Relaxed structures: Sc5Te3

In Sc5Te3, one Sc atom in 30 (5-fold site) was replaced by In or Lu. All runs used one cell of 48 atoms, in which the atoms and the lattice relaxed.

Sc5Te3 (P-31m), relaxed in r2SCAN:
{"group": "P-31m", "cell": {"a": 8.515, "c": 5.79}, "sites": [["Sc", "2c", "1/3", "2/3", 0], ["Sc", "2d", "1/3", "2/3", 0.5], ["Sc", "6k", 0, 0.257, 0.25], ["Te", "6k", 0, 0.3812, 0.7501]]}

Sc5Te3 (P-31m), relaxed in PBEsol:
{"group": "P-31m", "cell": {"a": 8.414, "c": 5.71}, "sites": [["Sc", "2c", "1/3", "2/3", 0], ["Sc", "2d", "1/3", "2/3", 0.5], ["Sc", "6k", 0, 0.256, 0.2501], ["Te", "6k", 0, 0.3828, 0.7501]]}

Sc5Te3 (P-31m), relaxed in HSE03:
{"group": "P-31m", "cell": {"a": 8.494, "c": 5.768}, "sites": [["Sc", "2c", "1/3", "2/3", 0], ["Sc", "2d", "1/3", "2/3", 0.5], ["Sc", "6k", 0, 0.2556, 0.2501], ["Te", "6k", 0, 0.383, 0.7502]]}

Sc5Te3 (P-31m), relaxed in HSE06:
{"group": "P-31m", "cell": {"a": 8.486, "c": 5.76}, "sites": [["Sc", "2c", "1/3", "2/3", 0], ["Sc", "2d", "1/3", "2/3", 0.5], ["Sc", "6k", 0, 0.2555, 0.25], ["Te", "6k", 0, 0.3831, 0.7502]]}

Lu substituting for Sc (5-fold site) in Sc5Te3 (P-31m), 1 in 30, relaxed in r2SCAN:
48
Lattice="8.4971 0 5.7911 -4.2492 7.4085 5.7921 -4.2492 -7.4085 5.7921" pbc="T T T"
Lu 2.084 0 1.452
Sc -3.15 -5.485 4.345
Te -1.615 -2.821 4.342
Sc 1.107 -1.924 4.343
Sc -2.164 0 4.341
Sc 6.339 0 4.345
Sc 1.107 1.924 4.343
Te -1.615 2.821 4.342
Sc -3.15 5.485 4.345
Te 3.249 0 4.363
Sc -0.003 -4.936 5.793
Sc -0.003 4.936 5.793
Te -2.634 -4.525 7.24
Te 1.622 -2.82 7.238
Sc -1.087 -1.893 7.241
Te -3.238 0 7.235
Sc 2.187 0 7.238
Te 5.273 0 7.24
Sc -1.087 1.893 7.241
Te 1.622 2.82 7.238
Te -2.634 4.525 7.24
Sc -0.001 -4.933 8.69
Sc -4.255 -2.455 8.69
Sc 4.252 -2.465 8.685
Sc -4.255 2.455 8.69
Sc 4.252 2.465 8.685
Sc -0.001 4.933 8.69
Te 2.629 -4.578 10.134
Te -1.619 -2.816 10.142
Sc 1.099 -1.906 10.135
Te -5.261 0 10.122
Sc -2.184 0 10.138
Te 3.243 0 10.13
Sc 1.099 1.906 10.135
Te -1.619 2.816 10.142
Te 2.629 4.578 10.134
Sc 0.004 -4.938 11.585
Sc 4.242 -2.452 11.579
Sc 4.242 2.452 11.579
Sc 0.004 4.938 11.585
Sc 3.152 -5.481 13.027
Te 1.614 -2.818 13.03
Sc -1.105 -1.915 13.036
Te -3.247 0 13.034
Sc 2.18 0 13.025
Sc -1.105 1.915 13.036
Te 1.614 2.818 13.03
Sc 3.152 5.481 13.027

Lu substituting for Sc (5-fold site) in Sc5Te3 (P-31m), 1 in 30, relaxed in PBEsol:
48
Lattice="8.3944 0 5.7132 -4.1979 7.3224 5.7142 -4.1979 -7.3224 5.7142" pbc="T T T"
Lu 2.041 0 1.433
Sc -3.114 -5.425 4.289
Te -1.602 -2.8 4.284
Sc 1.089 -1.894 4.283
Sc -2.125 0 4.282
Te 3.223 0 4.307
Sc 6.27 0 4.287
Sc 1.089 1.894 4.283
Te -1.602 2.8 4.284
Sc -3.114 5.425 4.289
Sc -0.004 -4.881 5.715
Sc -0.004 4.881 5.715
Te -2.594 -4.458 7.143
Te 1.61 -2.802 7.141
Sc -1.068 -1.86 7.145
Te -3.215 0 7.137
Sc 2.147 0 7.143
Te 5.196 0 7.144
Sc -1.068 1.86 7.145
Te 1.61 2.802 7.141
Te -2.594 4.458 7.143
Sc -0.002 -4.878 8.574
Sc -4.204 -2.426 8.574
Sc 4.201 -2.436 8.568
Sc -4.204 2.426 8.574
Sc 4.201 2.436 8.568
Sc -0.002 4.878 8.574
Te 2.591 -4.514 9.997
Te -1.605 -2.794 10.006
Sc 1.083 -1.879 9.996
Te -5.186 0 9.984
Sc -2.151 0 10
Te 3.217 0 9.993
Sc 1.083 1.879 9.996
Te -1.605 2.794 10.006
Te 2.591 4.514 9.997
Sc 0.005 -4.88 11.429
Sc 4.191 -2.423 11.422
Sc 4.191 2.423 11.422
Sc 0.005 4.88 11.429
Sc 2.132 0 12.85
Sc 3.12 -5.424 12.852
Te 1.603 -2.799 12.855
Sc -1.083 -1.879 12.861
Te -3.223 0 12.858
Sc -1.083 1.879 12.861
Te 1.603 2.799 12.855
Sc 3.12 5.424 12.852

Lu substituting for Sc (5-fold site) in Sc5Te3 (P-31m), 1 in 30, relaxed in HSE03:
48
Lattice="8.476 0 5.7741 -4.2387 7.3934 5.7752 -4.2387 -7.3934 5.7752" pbc="T T T"
Lu 2.062 0 1.448
Sc -3.145 -5.479 4.328
Te -1.618 -2.828 4.329
Sc 1.098 -1.911 4.335
Sc -2.143 0 4.327
Sc 6.331 0 4.336
Sc 1.098 1.911 4.335
Te -1.618 2.828 4.329
Sc -3.145 5.479 4.328
Te 3.254 0 4.355
Sc -0.003 -4.925 5.776
Sc -0.003 4.925 5.776
Te -2.621 -4.498 7.219
Te 1.627 -2.83 7.218
Sc -1.077 -1.875 7.221
Te -3.248 0 7.212
Sc 2.164 0 7.219
Te 5.243 0 7.221
Sc -1.077 1.875 7.221
Te 1.627 2.83 7.218
Te -2.621 4.498 7.219
Sc 0 -4.922 8.666
Sc 4.242 -2.46 8.66
Sc -4.245 -2.449 8.665
Sc -4.245 2.449 8.665
Sc 4.242 2.46 8.66
Sc 0 4.922 8.666
Te 2.617 -4.557 10.104
Te -1.621 -2.822 10.114
Sc 1.091 -1.894 10.103
Te -5.235 0 10.088
Sc -2.167 0 10.104
Te 3.249 0 10.101
Sc 1.091 1.894 10.103
Te -1.621 2.822 10.114
Te 2.617 4.557 10.104
Sc 4.232 -2.446 11.544
Sc 4.232 2.446 11.544
Sc 0.005 -4.927 11.551
Sc 0.005 4.927 11.551
Sc 3.147 -5.48 12.988
Te 1.62 -2.828 12.989
Sc -1.089 -1.893 12.999
Te -3.254 0 12.995
Sc 2.148 0 12.987
Sc -1.089 1.893 12.999
Te 1.62 2.828 12.989
Sc 3.147 5.48 12.988

Lu substituting for Sc (5-fold site) in Sc5Te3 (P-31m), 1 in 30, relaxed in HSE06:
48
Lattice="8.4687 0 5.7661 -4.2349 7.3856 5.7669 -4.2349 -7.3856 5.7669" pbc="T T T"
Lu 2.064 0 1.446
Sc -3.144 -5.477 4.321
Te -1.617 -2.826 4.323
Sc 1.096 -1.908 4.33
Sc -2.141 0 4.321
Te 3.253 0 4.348
Sc 6.33 0 4.33
Sc 1.096 1.908 4.33
Te -1.617 2.826 4.323
Sc -3.144 5.477 4.321
Sc -0.002 -4.919 5.768
Sc -0.002 4.919 5.768
Te -2.619 -4.494 7.208
Te 1.625 -2.827 7.208
Sc -1.076 -1.874 7.21
Te -3.243 0 7.202
Sc 2.164 0 7.208
Te 5.238 0 7.21
Sc -1.076 1.874 7.21
Te 1.625 2.827 7.208
Te -2.619 4.494 7.208
Sc 4.238 -2.457 8.647
Sc 4.238 2.457 8.647
Sc 0 -4.916 8.654
Sc -4.241 -2.447 8.652
Sc -4.241 2.447 8.652
Sc 0 4.916 8.654
Te 2.614 -4.55 10.091
Te -1.621 -2.821 10.099
Sc 1.088 -1.888 10.09
Te -5.227 0 10.075
Sc -2.16 0 10.091
Te 3.248 0 10.087
Sc 1.088 1.888 10.09
Te -1.621 2.821 10.099
Te 2.614 4.55 10.091
Sc 0.004 -4.922 11.535
Sc 4.228 -2.443 11.528
Sc 4.228 2.443 11.528
Sc 0.004 4.922 11.535
Sc 3.143 -5.474 12.97
Te 1.618 -2.824 12.971
Sc -1.09 -1.894 12.98
Te -3.25 0 12.976
Sc 2.152 0 12.969
Sc -1.09 1.894 12.98
Te 1.618 2.824 12.971
Sc 3.143 5.474 12.97
